Relaxed structures: Mo3Pt

In Mo3Pt, a fraction x of the Mo atoms was replaced by Nb. Every composition used one cell of 8 atoms with 6 of these sites, and the atoms and the lattice relaxed.

NbMo5Pt2 (P-4m2), relaxed in r2SCAN (VASP):
{"group": "P-4m2", "cell": {"a": 5.011, "c": 5.037}, "sites": [["Mo", "1d", 0, 0, 0.5], ["Mo", "4k", 0.2493, 0.5, 0.74], ["Nb", "1a", 0, 0, 0], ["Pt", "2g", 0, 0.5, 0.2423]]}

NbMo5Pt2 (P-4m2), relaxed in PBEsol (GPAW):
{"group": "P-4m2", "cell": {"a": 4.977, "c": 4.998}, "sites": [["Mo", "1d", 0, 0, 0.5], ["Mo", "4k", 0.2497, 0.5, 0.7429], ["Nb", "1a", 0, 0, 0], ["Pt", "2g", 0, 0.5, 0.2461]]}

Nb5MoPt2 (P-4m2), relaxed in PBEsol (GPAW):
{"group": "P-4m2", "cell": {"a": 5.099, "c": 5.095}, "sites": [["Mo", "1b", 0.5, 0.5, 0], ["Nb", "1c", 0.5, 0.5, 0.5], ["Nb", "4j", 0, 0.2507, 0.759], ["Pt", "2g", 0, 0.5, 0.2624]]}

Nb3Pt (Pm-3n), relaxed in r2SCAN (VASP):
{"group": "Pm-3n", "cell": {"a": 5.168}, "sites": [["Nb", "6c", 0, 0.5, 0.25], ["Pt", "2a", 0, 0, 0]]}
